Relaxed structures: Cd2Zn2STe3

One point defect at a time was put into Cd2Zn2STe3: Te-on-S antisite; Te-on-Cd antisite (next to 1 S and 3 Te). The perfect cell has 32 atoms. Its lattice was held, and the atoms relaxed.

Cd2Zn2STe3 (Pm), relaxed in r2SCAN+rVV10:
{"group": "Pm", "cell": {"a": 7.109, "b": 4.326, "c": 7.488, "beta": 90.12}, "sites": [["Cd", "1a", 0.5082, 0, 0.1892], ["Cd", "1b", 0.5076, 0.5, 0.6424], ["S", "1b", 0.6398, 0.5, 0.3283], ["Te", "1a", 0.1104, 0, 0.1753], ["Te", "1a", 0.6417, 0, 0.8374], ["Te", "1b", 0.1141, 0.5, 0.6595], ["Zn", "1a", 0.0101, 0, 0.8352], ["Zn", "1b", 0.9682, 0.5, 0.3326]]}

A neutral Te-on-S antisite in Cd2Zn2STe3 (Pm), 32-atom cell, relaxed in r2SCAN:
32
Lattice="-7.135 0 7.5292 7.1497 0 7.543 -7.1424 8.7026 -0.0069" pbc="T T T"
Te -2.563 4.293 1.264
Zn -7.083 8.701 1.259
Te -6.261 6.527 2.523
Cd -3.457 6.527 2.642
Cd -3.537 2.136 2.719
Zn -0.226 2.157 5.028
Zn -7.119 6.527 5.024
S -2.55 6.527 5.026
S -2.56 2.199 5.051
Te -9.729 6.527 5.067
Cd -3.453 4.365 6.087
Cd -3.453 8.689 6.087
Te 0.86 0.032 6.232
Cd -3.604 0.175 6.211
Te -6.283 4.319 6.225
Te 0.732 4.331 6.235
Te 4.591 0.021 8.739
Te -2.551 4.33 8.733
Zn 0.063 0.02 8.761
Te -2.555 0.058 8.8
Zn -7.08 4.331 8.755
Zn 0.067 4.352 8.802
Cd -3.608 6.527 10.04
Te -6.328 2.177 10.103
Te 0.815 2.174 10.11
Te -6.391 6.527 10.059
Cd -3.53 2.216 10.255
S -2.553 2.153 12.587
Zn -0.218 2.194 12.564
Zn -7.339 6.527 12.553
Cd -3.597 4.176 13.747
Te 0.74 0.02 13.771

A neutral Te-on-S antisite in Cd2Zn2STe3 (Pm), 32-atom cell, relaxed in PBEsol:
32
Lattice="-7.0686 0 7.4597 7.0828 0 7.4731 -7.0757 8.6252 -0.0067" pbc="T T T"
Te -2.538 4.253 1.249
Zn -7.008 8.624 1.249
Te -6.196 6.469 2.502
Cd -3.419 6.469 2.617
Cd -3.504 2.118 2.695
Zn -0.228 2.136 4.982
S -2.546 2.179 5.008
Te -9.641 6.469 5.024
Zn -7.05 6.469 4.978
S -2.533 6.469 4.981
Cd -3.423 4.327 6.031
Cd -3.423 8.611 6.031
Te 0.854 0.033 6.171
Cd -3.576 0.173 6.152
Te -6.222 4.279 6.164
Te 0.723 4.291 6.176
Zn 0.069 0.02 8.678
Te 4.549 0.022 8.658
Te -2.531 0.059 8.715
Zn -7.006 4.293 8.671
Te -2.527 4.29 8.651
Zn 0.074 4.314 8.722
Cd -3.573 6.469 9.947
Te -6.267 2.159 10.013
Te 0.808 2.154 10.019
Te -6.331 6.469 9.967
Cd -3.497 2.195 10.161
Zn -0.221 2.176 12.448
Zn -7.27 6.469 12.439
S -2.539 2.133 12.474
Te 0.73 0.022 13.642
Cd -3.569 4.139 13.618

A neutral Te-on-S antisite in Cd2Zn2STe3 (Pm), 32-atom cell, relaxed in r2SCAN+rVV10:
32
Lattice="-7.1014 0 7.4804 7.1171 0 7.4953 -7.1093 8.652 -0.0074" pbc="T T T"
Te -2.549 4.264 1.256
Zn -7.047 8.65 1.25
Te -6.229 6.489 2.506
Cd -3.441 6.489 2.623
Cd -3.524 2.118 2.706
Zn -0.225 2.142 4.995
S -2.546 2.184 5.023
Te -9.682 6.489 5.04
Zn -7.085 6.489 4.991
S -2.536 6.489 4.994
Cd -3.439 4.341 6.043
Cd -3.439 8.637 6.043
Te 0.859 0.033 6.19
Cd -3.595 0.176 6.172
Te -6.25 4.293 6.183
Te 0.728 4.306 6.192
Zn 0.066 0.021 8.703
Te 4.573 0.02 8.682
Te -2.541 0.062 8.744
Zn -7.043 4.305 8.695
Te -2.537 4.306 8.674
Zn 0.07 4.328 8.746
Te -6.297 2.164 10.038
Te 0.812 2.162 10.045
Te -6.362 6.489 9.993
Cd -3.594 6.489 9.979
Cd -3.516 2.208 10.194
S -2.538 2.142 12.511
Zn -0.217 2.184 12.483
Zn -7.302 6.489 12.472
Te 0.736 0.02 13.68
Cd -3.587 4.15 13.66

A neutral Te-on-Cd antisite (next to 1 S and 3 Te) in Cd2Zn2STe3 (Pm), 32-atom cell, relaxed in r2SCAN:
32
Lattice="-7.135 0 7.5292 7.1497 0 7.543 -7.1424 8.7026 -0.0069" pbc="T T T"
Te -2.617 4.263 1.211
Zn -7.084 8.68 1.223
Te -6.272 6.527 2.537
Cd -3.486 2.037 2.635
Cd -3.462 6.527 2.615
S -2.538 2.148 5.006
Zn -0.198 2.18 4.976
S -2.62 6.527 5.018
Zn -7.119 6.527 5.05
S -9.375 6.527 5.516
Cd -3.509 0.014 6.069
Cd 3.734 0.042 6.117
Cd -3.409 4.309 6.11
Te 0.895 0.07 6.185
Te -6.247 4.282 6.178
Te 0.767 4.38 6.181
Te -2.609 0.088 8.747
Zn 0.005 0.12 8.662
Zn -7.137 4.232 8.655
Zn 0.066 4.373 8.766
Te -2.557 4.534 8.778
Te -2.557 8.519 8.778
Te -6.627 6.527 9.92
Te -6.305 2.168 10.053
Te 0.838 2.183 10.06
Cd -3.478 2.314 10.171
Te -3.977 6.527 10.958
S -2.531 2.203 12.542
Zn -0.191 2.171 12.512
Zn -7.434 6.527 12.507
Cd -3.502 4.338 13.605
Te -6.368 8.674 13.711

A neutral Te-on-Cd antisite (next to 1 S and 3 Te) in Cd2Zn2STe3 (Pm), 32-atom cell, relaxed in PBEsol:
32
Lattice="-7.0686 0 7.4597 7.0828 0 7.4731 -7.0757 8.6252 -0.0067" pbc="T T T"
Te -2.608 4.22 1.161
Zn -7.006 8.605 1.233
Te -6.161 6.469 2.501
Cd -3.44 2.016 2.597
Cd -3.379 6.469 2.589
Zn -0.206 2.16 4.93
S -2.531 2.127 4.963
Zn -6.99 6.469 4.987
S -2.624 6.469 4.992
S -9.23 6.469 5.443
Cd -10.576 8.606 5.96
Cd 3.719 0.049 6.103
Te 0.91 0.079 6.118
Te -6.165 4.233 6.111
Cd -3.357 4.264 6.096
Te 0.726 4.351 6.127
Te -2.601 0.093 8.627
Zn -0.003 0.127 8.558
Zn -7.078 4.185 8.551
Zn 0.077 4.333 8.706
Te -2.532 4.563 8.757
Te -2.532 8.375 8.757
Te -6.615 6.469 9.805
Te -6.24 2.16 9.964
Te 0.836 2.153 9.971
Cd -3.433 2.296 10.063
Te -3.997 6.469 10.938
S -2.524 2.185 12.429
Zn -0.199 2.153 12.396
Zn -7.388 6.469 12.366
Cd -3.494 4.332 13.433
Te -6.343 8.587 13.587

A neutral Te-on-Cd antisite (next to 1 S and 3 Te) in Cd2Zn2STe3 (Pm), 32-atom cell, relaxed in r2SCAN+rVV10:
32
Lattice="-7.1014 0 7.4804 7.1171 0 7.4953 -7.1093 8.652 -0.0074" pbc="T T T"
Te -2.616 4.229 1.182
Zn -7.047 8.629 1.225
Te -6.212 6.489 2.512
Cd -3.471 2.024 2.621
Cd -3.417 6.489 2.593
Zn -0.2 2.166 4.943
S -2.528 2.133 4.983
Zn -7.043 6.489 5.007
S -2.62 6.489 4.997
S -9.285 6.489 5.47
Cd -10.617 8.641 5.993
Cd 3.73 0.046 6.103
Te 0.91 0.078 6.138
Te -6.199 4.248 6.131
Cd -3.379 4.28 6.096
Te 0.745 4.361 6.143
Zn -0.004 0.126 8.587
Zn -7.113 4.2 8.58
Te -2.608 0.097 8.67
Zn 0.071 4.349 8.72
Te -2.543 4.541 8.761
Te -2.543 8.437 8.761
Te -6.621 6.489 9.831
Te -6.275 2.162 9.987
Te 0.834 2.164 9.995
Cd -3.463 2.302 10.109
Te -4 6.489 10.935
Zn -0.192 2.16 12.431
Zn -7.412 6.489 12.406
S -2.52 2.193 12.471
Cd -3.5 4.337 13.488
Te -6.356 8.617 13.623
